Sc2AlN3 (P21/m)

This crystal was derived from Sc2InN3 (P21/m; itself made from ScN by substitution) by replacing In by Al.

PBEsol: plane-wave DFT (our DFT code), gave the structure
HSE06: hybrid DFT (VASP), at the PBEsol geometry
PET-OMat-S: machine-learned potential, relaxed for itself

Computing times, on virtual CPUs of a shared Intel Xeon (Granite Rapids) server
Method | k-points | One run
PBEsol (our DFT code) | 4×7×3 | 41 s on 1 CPU
r2SCAN+D3(BJ)-ATM (our DFT code) | 4×7×3 | 24 s on 1 CPU
HSE06 (VASP) | 3×4×2 | not given
PET-OMat-S | n/a | under 1 s on 1 CPU
One run is the wall time to compute the 12-atom cell from scratch, at fixed geometry with those k-points, plus any analysis of its bands, orbitals and charges, which differs between methods.

The crystal is monoclinic (P21/m). Its primitive cell in POSCAR format:
Sc2AlN3
1.0
5.32 0 -0.0268
0 3.0709 0
-0.0382 0 7.5181
N Sc Al
6 4 2
Direct
0.5878 0.75 0.8286
0.4122 0.25 0.1714
0.2308 0.75 0.4936
0.0744 0.25 0.8236
0.9256 0.75 0.1764
0.7692 0.25 0.5064
0.7521 0.25 0.0005
0.5889 0.75 0.338
0.4111 0.25 0.662
0.2479 0.75 0.9995
0.9172 0.75 0.6633
0.0828 0.25 0.3367

Sc has 6 N at 2.17 to 2.25 Å; Al has 6 N at 2.09 to 2.16 Å.

Property | PBEsol | HSE06 | PET-OMat-S
Band gap (eV) | 0.34 | 1.49 | n/a
Formation energy (eV/atom) | −1.751 | n/a | −1.658
Volume per atom (Å³) | 10.24 | n/a | 10.54
Bulk modulus (GPa) | 222 | n/a | 206
Harmonic-mean hole mass (m_e) | 0.43 | n/a | n/a
Shear modulus (GPa) | 156 | n/a | 139

In PBEsol the gap is direct; the valence edge is mainly N p; the conduction edge is mainly Sc d. Local-orbital LDA in the program SIESTA disagrees on the formation energy, giving −2.258 eV/atom.

At 0 K, PBEsol finds no imaginary vibration at the zone centre.